Relaxed structures: Ga2S2Te

In Ga2S2Te, a fraction x of the Ga atoms was replaced by Al. Every composition used one cell of 10 atoms with 4 of these sites, and the atoms and the lattice relaxed.

Ga2S2Te (I41md), relaxed in r2SCAN+D4 (our DFT code):
{"group": "I4_1md", "cell": {"a": 7.085, "c": 10.137}, "sites": [["Ga", "8b", 0, 0.2222, 0.7502], ["S", "8b", 0, 0.2584, 0.9744], ["Te", "4a", 0, 0, 0.3392]]}

Ga2S2Te (I41md), relaxed in MS1 (VASP):
{"group": "I4_1md", "cell": {"a": 7.197, "c": 10.295}, "sites": [["Ga", "8b", 0, 0.2216, 0.7501], ["S", "8b", 0, 0.2622, 0.9722], ["Te", "4a", 0, 0, 0.3439]]}

AlGa3S4Te2 (Cm), relaxed in PBEsol (our DFT code) (doubtful: two programs disagree under PBEsol):
{"group": "Cm", "cell": {"a": 12.274, "b": 7.062, "c": 7.05, "beta": 124.68}, "sites": [["Al", "2a", 0.4986, 0.5, 0.2141], ["Ga", "2a", 0.4993, 0.5, 0.7754], ["Ga", "4b", 0.251, 0.2768, 0.2528], ["S", "2a", 0.273, 0.5, 0.5183], ["S", "2a", 0.2757, 0.5, 0.0338], ["S", "4b", 0.0246, 0.2432, 0.0251], ["Te", "2a", 0.1611, 0, 0.6576], ["Te", "2a", 0.4144, 0, 0.4182]]}

AlGa3S4Te2 (Cm), relaxed in WC (GPAW):
{"group": "Cm", "cell": {"a": 12.296, "b": 7.072, "c": 7.058, "beta": 124.52}, "sites": [["Al", "2a", 0.4981, 0.5, 0.2128], ["Ga", "2a", 0.4996, 0.5, 0.7744], ["Ga", "4b", 0.2515, 0.2759, 0.254], ["S", "2a", 0.2722, 0.5, 0.5197], ["S", "2a", 0.276, 0.5, 0.0329], ["S", "4b", 0.0241, 0.244, 0.0252], ["Te", "2a", 0.1608, 0, 0.6555], ["Te", "2a", 0.4153, 0, 0.4194]]}

AlGa3S4Te2 (Cm), relaxed in MS1 (VASP):
{"group": "Cm", "cell": {"a": 12.504, "b": 7.181, "c": 7.174, "beta": 124.75}, "sites": [["Al", "2a", 0.498, 0.5, 0.2115], ["Ga", "2a", 0.4976, 0.5, 0.7749], ["Ga", "4b", 0.2524, 0.2772, 0.2528], ["S", "2a", 0.275, 0.5, 0.5145], ["S", "2a", 0.2792, 0.5, 0.0416], ["S", "4b", 0.0283, 0.2373, 0.03], ["Te", "2a", 0.1526, 0, 0.6503], ["Te", "2a", 0.4093, 0, 0.4147]]}

AlGa3S4Te2 (Cm), relaxed in HSE06 (VASP):
{"group": "Cm", "cell": {"a": 12.442, "b": 7.146, "c": 7.124, "beta": 124.56}, "sites": [["Al", "2a", 0.4983, 0.5, 0.2131], ["Ga", "2a", 0.499, 0.5, 0.7757], ["Ga", "4b", 0.2508, 0.2773, 0.2527], ["S", "2a", 0.2761, 0.5, 0.5171], ["S", "2a", 0.2793, 0.5, 0.0419], ["S", "4b", 0.0276, 0.2382, 0.0287], ["Te", "2a", 0.1548, 0, 0.6509], ["Te", "2a", 0.4087, 0, 0.4117]]}

AlGaS2Te (Cc), relaxed in WC (GPAW):
{"group": "Cc", "cell": {"a": 9.969, "b": 9.979, "c": 7.056, "beta": 134.24}, "sites": [["Al", "4a", 0.2669, 0.4814, 0.5017], ["Ga", "4a", 0.486, 0.2603, 0.4984], ["S", "4a", 0.2287, 0.2521, 0.4552], ["S", "4a", 0.4693, 0.4963, 0.4475], ["Te", "4a", 0.4625, 0.1197, 0.174]]}

AlGaS2Te (Cc), relaxed in r2SCAN+D4 (our DFT code):
{"group": "Cc", "cell": {"a": 10.004, "b": 10.007, "c": 7.101, "beta": 134.51}, "sites": [["Al", "4a", 0.2675, 0.4817, 0.5017], ["Ga", "4a", 0.4858, 0.2617, 0.4993], ["S", "4a", 0.2283, 0.2538, 0.4503], ["S", "4a", 0.4668, 0.495, 0.4448], ["Te", "4a", 0.465, 0.1213, 0.1806]]}

AlGaS2Te (Cc), relaxed in MS1 (VASP):
{"group": "Cc", "cell": {"a": 10.15, "b": 10.177, "c": 7.193, "beta": 134.52}, "sites": [["Al", "4a", 0.2691, 0.4804, 0.5034], ["Ga", "4a", 0.4842, 0.2599, 0.4971], ["S", "4a", 0.2275, 0.256, 0.4463], ["S", "4a", 0.4629, 0.4914, 0.4412], ["Te", "4a", 0.4696, 0.1196, 0.1888]]}

Al3GaS4Te2 (Cm), relaxed in PBEsol (our DFT code) (doubtful: two programs disagree under PBEsol):
{"group": "Cm", "cell": {"a": 12.247, "b": 7.045, "c": 7.037, "beta": 124.71}, "sites": [["Al", "2a", 0.0008, 0, 0.2171], ["Al", "4b", 0.2486, 0.2823, 0.2508], ["Ga", "2a", 0.0016, 0, 0.7754], ["S", "2a", 0.2733, 0.5, 0.5183], ["S", "2a", 0.2764, 0.5, 0.0356], ["S", "4b", 0.0244, 0.2436, 0.0245], ["Te", "2a", 0.165, 0, 0.6606], ["Te", "2a", 0.4099, 0, 0.4155]]}

Al3GaS4Te2 (Cm), relaxed in WC (GPAW):
{"group": "Cm", "cell": {"a": 12.246, "b": 7.045, "c": 7.039, "beta": 124.58}, "sites": [["Al", "2a", 0.0007, 0, 0.2165], ["Al", "4b", 0.2483, 0.2823, 0.2513], ["Ga", "2a", 0.0024, 0, 0.7743], ["S", "2a", 0.2725, 0.5, 0.5184], ["S", "2a", 0.2766, 0.5, 0.0363], ["S", "4b", 0.0243, 0.2445, 0.025], ["Te", "2a", 0.166, 0, 0.6595], ["Te", "2a", 0.4098, 0, 0.4158]]}

Al3GaS4Te2 (Cm), relaxed in MS1 (VASP):
{"group": "Cm", "cell": {"a": 12.483, "b": 7.161, "c": 7.166, "beta": 124.76}, "sites": [["Al", "2a", 0.0004, 0, 0.786], ["Al", "4b", 0.2516, 0.2161, 0.7493], ["Ga", "2a", 0.497, 0.5, 0.222], ["S", "2a", 0.2203, 0, 0.9544], ["S", "2a", 0.2226, 0, 0.4845], ["S", "4b", 0.4716, 0.2622, 0.9703], ["Te", "2a", 0.0975, 0.5, 0.5931], ["Te", "2a", 0.3423, 0.5, 0.3475]]}

Al3GaS4Te2 (Cm), relaxed in HSE06 (VASP):
{"group": "Cm", "cell": {"a": 12.401, "b": 7.105, "c": 7.114, "beta": 124.66}, "sites": [["Al", "2a", 0.4995, 0.5, 0.784], ["Al", "4b", 0.2514, 0.2169, 0.7492], ["Ga", "2a", 0.4985, 0.5, 0.2239], ["S", "2a", 0.2204, 0, 0.9562], ["S", "2a", 0.2238, 0, 0.4838], ["S", "4b", 0.4721, 0.2608, 0.9714], ["Te", "2a", 0.0961, 0.5, 0.5917], ["Te", "2a", 0.3412, 0.5, 0.3459]]}

Al2S2Te (I41md), relaxed in WC (GPAW):
{"group": "I4_1md", "cell": {"a": 7.03, "c": 10.062}, "sites": [["Al", "8b", 0, 0.2189, 0.7502], ["S", "8b", 0, 0.2567, 0.9753], ["Te", "4a", 0, 0, 0.3373]]}

Al2S2Te (I41md), relaxed in MS1 (VASP):
{"group": "I4_1md", "cell": {"a": 7.166, "c": 10.236}, "sites": [["Al", "8b", 0, 0.2171, 0.7503], ["S", "8b", 0, 0.2642, 0.9712], ["Te", "4a", 0, 0, 0.3453]]}
